Relaxed structures: GaAl3AsSb3

Films of GaAl3AsSb3 with (11-20) faces were cut to different thicknesses. Each has the bulk's composition, and bare surfaces. Indices refer to the conventional cell of the ordered crystal (P3m1). The in-plane lattice was held at the bulk's, and all atoms relaxed.

The (11-20) surface of GaAl3AsSb3 (P3m1), 4.3 Å film, relaxed in r2SCAN:
16
Lattice="14.0807 0 0 0 7.4055 0 0 0 15.1309" pbc="T T F"
Sb 1.07 3.802 6.186
Sb 7.996 3.78 6.17
Sb 11.573 6.173 6.196
As 4.545 6.008 6.556
Ga 3.461 3.955 7.23
Al 10.401 4.05 7.212
Al 13.978 5.908 7.238
Al 6.816 5.82 7.326
Al 6.816 2.117 7.804
Ga 3.461 0.252 7.901
Al 10.401 0.347 7.919
Al 13.978 2.205 7.893
As 4.545 2.305 8.575
Sb 1.07 0.099 8.945
Sb 11.573 2.471 8.935
Sb 7.996 0.077 8.961

The (11-20) surface of GaAl3AsSb3 (P3m1), 4.3 Å film, relaxed in PBEsol:
16
Lattice="14.0188 0 0 0 7.3818 0 0 0 15.1309" pbc="T T F"
Sb 7.966 3.777 6.15
Sb 1.067 3.81 6.168
Sb 11.524 6.139 6.174
As 4.525 5.98 6.521
Ga 3.445 3.932 7.242
Al 10.352 4.034 7.236
Al 6.789 5.803 7.342
Al 13.909 5.895 7.264
Al 6.789 2.112 7.789
Ga 3.445 0.241 7.889
Al 10.352 0.343 7.895
Al 13.909 2.204 7.867
As 4.525 2.289 8.61
Sb 1.067 0.119 8.963
Sb 7.966 0.086 8.981
Sb 11.524 2.448 8.957

The (11-20) surface of GaAl3AsSb3 (P3m1), 6.4 Å film, relaxed in r2SCAN:
24
Lattice="14.0807 0 0 0 7.4055 0 0 0 17.2618" pbc="T T F"
Sb 1.034 3.529 6.22
Sb 7.852 3.543 6.211
Sb 11.483 6.346 6.206
As 4.436 6.239 6.477
Al 10.333 4.099 6.904
Al 13.965 5.789 6.905
Ga 3.464 4.075 7.036
Al 6.758 5.796 6.956
Sb 1.06 0.048 8.631
Sb 7.978 0.071 8.631
As 4.508 2.438 8.631
Sb 11.549 2.452 8.631
Al 0.193 2.624 8.631
Al 7.022 2.632 8.631
Ga 3.779 7.316 8.631
Al 10.7 7.266 8.631
Ga 3.464 4.075 10.226
Al 6.758 5.796 10.306
Al 10.333 4.099 10.358
Al 13.965 5.789 10.357
As 4.436 6.239 10.785
Sb 1.034 3.529 11.042
Sb 7.852 3.543 11.05
Sb 11.483 6.346 11.056

The (11-20) surface of GaAl3AsSb3 (P3m1), 6.4 Å film, relaxed in PBEsol:
24
Lattice="14.0188 0 0 0 7.3818 0 0 0 17.2618" pbc="T T F"
Sb 1.027 3.507 6.212
Sb 7.816 3.526 6.205
Sb 11.433 6.33 6.2
As 4.407 6.226 6.465
Al 10.278 4.103 6.949
Al 13.897 5.752 6.948
Al 6.725 5.765 6.995
Ga 3.443 4.066 7.055
Sb 1.064 0.066 8.631
Sb 7.955 0.094 8.631
As 4.491 2.421 8.631
Sb 11.506 2.425 8.631
Al 0.201 2.649 8.631
Al 7 2.662 8.631
Al 10.666 7.205 8.631
Ga 3.776 7.277 8.631
Ga 3.443 4.066 10.207
Al 10.278 4.103 10.313
Al 6.725 5.765 10.267
Al 13.897 5.752 10.314
As 4.407 6.226 10.797
Sb 1.027 3.507 11.05
Sb 7.816 3.526 11.057
Sb 11.433 6.33 11.062

The (11-20) surface of GaAl3AsSb3 (P3m1), 8.5 Å film, relaxed in r2SCAN:
32
Lattice="14.0807 0 0 0 7.4055 0 0 0 19.3927" pbc="T T F"
Sb 7.836 3.585 6.141
Sb 1.033 3.572 6.171
Sb 11.488 6.314 6.174
As 4.413 6.185 6.616
Al 10.285 4.125 6.953
Al 13.94 5.767 6.989
Al 6.726 5.747 7.089
Ga 3.401 4.049 7.175
Al 0.124 2.56 8.474
Al 6.999 2.565 8.479
Al 10.642 7.343 8.5
Sb 11.51 2.474 8.619
Sb 1.028 0.041 8.673
Sb 7.946 0.052 8.671
As 4.501 2.428 8.657
Ga 3.728 7.374 8.661
Sb 1.028 3.744 10.719
Ga 3.728 3.671 10.732
Sb 7.946 3.755 10.721
As 4.501 6.131 10.736
Sb 11.51 6.177 10.774
Al 10.642 3.641 10.893
Al 0.124 6.263 10.918
Al 6.999 6.267 10.914
Ga 3.401 0.346 12.217
Al 6.726 2.044 12.303
Al 10.285 0.422 12.44
Al 13.94 2.065 12.404
As 4.413 2.482 12.777
Sb 11.488 2.612 13.219
Sb 1.033 7.275 13.222
Sb 7.836 7.288 13.252

The (11-20) surface of GaAl3AsSb3 (P3m1), 8.5 Å film, relaxed in PBEsol:
32
Lattice="14.0188 0 0 0 7.3818 0 0 0 19.3927" pbc="T T F"
Sb 7.8 3.578 6.122
Sb 1.021 3.563 6.153
Sb 11.441 6.292 6.17
As 4.388 6.164 6.627
Al 10.219 4.135 7.008
Al 13.866 5.726 7.055
Ga 3.368 4.035 7.202
Al 6.692 5.701 7.161
Al 0.129 2.572 8.462
Al 6.981 2.578 8.465
Al 10.609 7.3 8.499
Sb 11.463 2.454 8.627
Sb 1.029 0.057 8.695
Sb 7.922 0.069 8.695
As 4.487 2.408 8.655
Ga 3.72 7.343 8.68
Sb 1.029 3.748 10.697
Ga 3.72 3.652 10.713
Sb 7.922 3.76 10.698
As 4.487 6.099 10.738
Sb 11.463 6.145 10.765
Al 10.609 3.609 10.894
Al 0.129 6.263 10.931
Al 6.981 6.269 10.928
Ga 3.368 0.344 12.191
Al 6.692 2.01 12.232
Al 13.866 2.035 12.338
Al 10.219 0.444 12.385
As 4.388 2.473 12.766
Sb 11.441 2.601 13.222
Sb 1.021 7.254 13.24
Sb 7.8 7.269 13.271

The (11-20) surface of GaAl3AsSb3 (P3m1), 10.7 Å film, relaxed in r2SCAN:
40
Lattice="14.0807 0 0 0 7.4055 0 0 0 21.5236" pbc="T T F"
Sb 1.034 3.547 6.2
Sb 7.805 3.564 6.173
Sb 11.471 6.312 6.168
As 4.384 6.188 6.641
Al 10.266 4.121 6.929
Al 13.93 5.757 6.948
Al 6.702 5.747 7.057
Ga 3.382 4.057 7.224
Al 0.12 2.556 8.51
Al 6.966 2.563 8.525
Al 10.628 7.341 8.498
Sb 1.024 0.045 8.599
Sb 7.94 0.068 8.591
Sb 11.506 2.461 8.568
As 4.477 2.424 8.724
Ga 3.708 7.367 8.701
Sb 1.024 3.704 10.762
Ga 3.719 3.712 10.762
Sb 7.896 3.717 10.762
Al 10.584 3.69 10.762
Al 0.092 6.203 10.762
As 4.482 6.176 10.762
Al 6.981 6.228 10.762
Sb 11.49 6.195 10.762
As 4.477 2.424 12.799
Ga 3.708 7.367 12.823
Sb 1.024 0.045 12.925
Sb 7.94 0.068 12.933
Sb 11.506 2.461 12.955
Al 0.12 2.556 13.014
Al 6.966 2.563 12.999
Al 10.628 7.341 13.025
Ga 3.382 4.057 14.3
Al 6.702 5.747 14.467
Al 10.266 4.121 14.594
Al 13.93 5.757 14.576
As 4.384 6.188 14.882
Sb 1.034 3.547 15.324
Sb 7.805 3.564 15.35
Sb 11.471 6.312 15.356

The (11-20) surface of GaAl3AsSb3 (P3m1), 10.7 Å film, relaxed in PBEsol:
40
Lattice="14.0188 0 0 0 7.3818 0 0 0 21.5236" pbc="T T F"
Sb 1.021 3.528 6.198
Sb 7.77 3.546 6.171
Sb 11.42 6.296 6.17
As 4.354 6.167 6.646
Al 10.203 4.133 6.987
Al 13.854 5.714 7.005
Al 6.665 5.703 7.116
Ga 3.349 4.046 7.259
Al 0.125 2.567 8.516
Al 6.942 2.574 8.526
Al 10.592 7.301 8.503
Sb 1.024 0.059 8.604
Sb 7.914 0.083 8.596
Sb 11.46 2.444 8.575
As 4.458 2.406 8.733
Ga 3.697 7.336 8.712
Sb 1.032 3.701 10.762
Ga 3.718 3.701 10.762
Sb 7.865 3.714 10.762
Al 10.545 3.668 10.762
Al 0.101 6.193 10.762
As 4.467 6.15 10.762
Al 6.963 6.222 10.762
Sb 11.446 6.166 10.762
As 4.458 2.406 12.791
Ga 3.697 7.336 12.812
Sb 1.024 0.059 12.919
Sb 7.914 0.083 12.927
Sb 11.46 2.444 12.948
Al 0.125 2.567 13.007
Al 6.942 2.574 12.997
Al 10.592 7.301 13.02
Ga 3.349 4.046 14.265
Al 6.665 5.703 14.407
Al 10.203 4.133 14.536
Al 13.854 5.714 14.518
As 4.354 6.167 14.878
Sb 1.021 3.528 15.326
Sb 7.77 3.546 15.352
Sb 11.42 6.296 15.353
